Relaxed structures: Ta2Pt2S6TeSe

In Ta2Pt2S6TeSe, every Pt atom was replaced by Ti, Zr, Sn or Re. Each began in the structure of Ta2Pt2S6TeSe, and the atoms and the lattice relaxed within its symmetry.

Ta2Pt2S6TeSe (Cm), relaxed in r2SCAN:
{"group": "Cm", "cell": {"a": 12.019, "b": 7.078, "c": 8.344, "beta": 133.67}, "sites": [["Pt", "2a", 0.0067, 0, 0.9853], ["Pt", "2a", 0.0116, 0.5, 0.9993], ["S", "2a", 0.2999, 0.5, 0.2685], ["S", "2a", 0.3416, 0, 0.3093], ["S", "4b", 0.0115, 0.2388, 0.1891], ["S", "4b", 0.4657, 0.2516, 0.7563], ["Se", "2a", 0.2245, 0, 0.7736], ["Ta", "4b", 0.2353, 0.2356, 0.0258], ["Te", "2a", 0.191, 0.5, 0.7216]]}

Ta2Pt2S6TeSe (Cm), relaxed in r2SCAN+D3(BJ):
{"group": "Cm", "cell": {"a": 11.631, "b": 7.038, "c": 8.151, "beta": 132.94}, "sites": [["Pt", "2a", 0.4872, 0, 0.9734], ["Pt", "2a", 0.4917, 0.5, 0.9707], ["S", "2a", 0.1545, 0.5, 0.6287], ["S", "2a", 0.1891, 0, 0.6607], ["S", "4b", 0.0407, 0.2491, 0.828], ["S", "4b", 0.4842, 0.2591, 0.1659], ["Se", "2a", 0.283, 0.5, 0.3275], ["Ta", "4b", 0.2658, 0.2636, 0.5568], ["Te", "2a", 0.3132, 0, 0.3375]]}

Ta2Pt2S6TeSe (Cm), relaxed in HSE06:
{"group": "Cm", "cell": {"a": 11.977, "b": 7.051, "c": 8.363, "beta": 132.19}, "sites": [["Pt", "2a", 0.009, 0.5, 0.9957], ["Pt", "2a", 0.4982, 0.5, 0.9775], ["S", "2a", 0.2882, 0.5, 0.2545], ["S", "2a", 0.3526, 0, 0.3167], ["S", "4b", 0.0062, 0.242, 0.1787], ["S", "4b", 0.4701, 0.2524, 0.7626], ["Se", "2a", 0.2327, 0, 0.779], ["Ta", "4b", 0.2355, 0.2249, 0.0289], ["Te", "2a", 0.1957, 0.5, 0.7362]]}

Ta2Ti2S6TeSe (Cm), relaxed in HSE06:
{"group": "Cm", "cell": {"a": 11.91, "b": 6.847, "c": 9.019, "beta": 130.99}, "sites": [["S", "2a", 0.2758, 0, 0.2245], ["S", "2a", 0.2767, 0.5, 0.2226], ["S", "4b", 0.0225, 0.2494, 0.2133], ["S", "4b", 0.481, 0.2494, 0.7985], ["Se", "2a", 0.2217, 0, 0.7673], ["Ta", "4b", 0.2521, 0.2471, 0.0084], ["Te", "2a", 0.1996, 0.5, 0.7271], ["Ti", "2a", 0.0063, 0.5, 0.0096], ["Ti", "2a", 0.0087, 0, 0.0086]]}

Ta2Zr2S6TeSe (Cm), relaxed in HSE06:
{"group": "Cm", "cell": {"a": 12.361, "b": 7.095, "c": 9.168, "beta": 132.15}, "sites": [["S", "2a", 0.2825, 0.5, 0.2197], ["S", "2a", 0.2841, 0, 0.2247], ["S", "4b", 0.0188, 0.2501, 0.2223], ["S", "4b", 0.4837, 0.2498, 0.7919], ["Se", "2a", 0.2143, 0, 0.7655], ["Ta", "4b", 0.2502, 0.2459, 0.0043], ["Te", "2a", 0.1951, 0.5, 0.7265], ["Zr", "2a", 0.0086, 0.5, 0.0127], ["Zr", "2a", 0.01, 0, 0.014]]}

Ta2Sn2S6TeSe (Cm), relaxed in HSE06:
{"group": "Cm", "cell": {"a": 13.22, "b": 7.31, "c": 9.354, "beta": 133.01}, "sites": [["S", "2a", 0.2683, 0, 0.2143], ["S", "2a", 0.2737, 0.5, 0.2107], ["S", "4b", 0.0028, 0.2422, 0.2016], ["S", "4b", 0.0086, 0.2508, 0.8031], ["Se", "2a", 0.2218, 0, 0.7898], ["Sn", "2a", 0.4831, 0.5, 0.9649], ["Sn", "2a", 0.4953, 0, 0.9866], ["Ta", "4b", 0.2694, 0.243, 0.039], ["Te", "2a", 0.1961, 0.5, 0.7463]]}

Ta2Re2S6TeSe (Cm), unstable to distortion according to a learned potential, relaxed in r2SCAN+D3(BJ):
{"group": "Cm", "cell": {"a": 11.773, "b": 6.485, "c": 8.579, "beta": 132.96}, "sites": [["Re", "2a", 0.0238, 0.5, 0.998], ["Re", "2a", 0.024, 0, 0.9917], ["S", "2a", 0.3053, 0, 0.2876], ["S", "2a", 0.3067, 0.5, 0.288], ["S", "4b", 0.017, 0.2477, 0.2014], ["S", "4b", 0.4544, 0.2479, 0.7413], ["Se", "2a", 0.2253, 0, 0.7667], ["Ta", "4b", 0.2326, 0.2492, 0.0271], ["Te", "2a", 0.2069, 0.5, 0.7284]]}

Ta2Re2S6TeSe (Cm), unstable to distortion according to a learned potential, relaxed in HSE06:
{"group": "Cm", "cell": {"a": 11.749, "b": 6.442, "c": 9.315, "beta": 128.34}, "sites": [["Re", "2a", 0.0234, 0.5, 0.9966], ["Re", "2a", 0.0244, 0, 0.9926], ["S", "2a", 0.2838, 0, 0.2493], ["S", "2a", 0.2838, 0.5, 0.2485], ["S", "4b", 0.0021, 0.2481, 0.1725], ["S", "4b", 0.4746, 0.2481, 0.7768], ["Se", "2a", 0.2432, 0, 0.7991], ["Ta", "4b", 0.2303, 0.2491, 0.0243], ["Te", "2a", 0.2273, 0.5, 0.7668]]}

Ta2Zr2S6TeSe (Cm), held on the lattice of Ta2Pt2S6TeSe, relaxed in r2SCAN:
{"group": "Cm", "cell": {"a": 12.018, "b": 7.078, "c": 8.336, "beta": 133.62}, "sites": [["S", "2a", 0.2939, 0.5, 0.2522], ["S", "2a", 0.2963, 0, 0.2572], ["S", "4b", 0.0322, 0.2496, 0.2524], ["S", "4b", 0.4712, 0.25, 0.7591], ["Se", "2a", 0.201, 0, 0.7342], ["Ta", "4b", 0.2524, 0.2466, 0.0097], ["Te", "2a", 0.1833, 0.5, 0.6951], ["Zr", "2a", 0.0055, 0.5, 0.0077], ["Zr", "2a", 0.0084, 0, 0.0112]]}

Ta2Zr2S6TeSe (Cm), held on the lattice of Ta2Pt2S6TeSe, relaxed in HSE06:
{"group": "Cm", "cell": {"a": 12.015, "b": 7.05, "c": 8.394, "beta": 133.49}, "sites": [["S", "2a", 0.293, 0.5, 0.2493], ["S", "2a", 0.2954, 0, 0.2546], ["S", "4b", 0.0313, 0.2499, 0.2505], ["S", "4b", 0.4722, 0.2499, 0.7623], ["Se", "2a", 0.2021, 0, 0.7362], ["Ta", "4b", 0.2519, 0.2465, 0.0081], ["Te", "2a", 0.184, 0.5, 0.6969], ["Zr", "2a", 0.0063, 0.5, 0.0091], ["Zr", "2a", 0.0086, 0, 0.012]]}
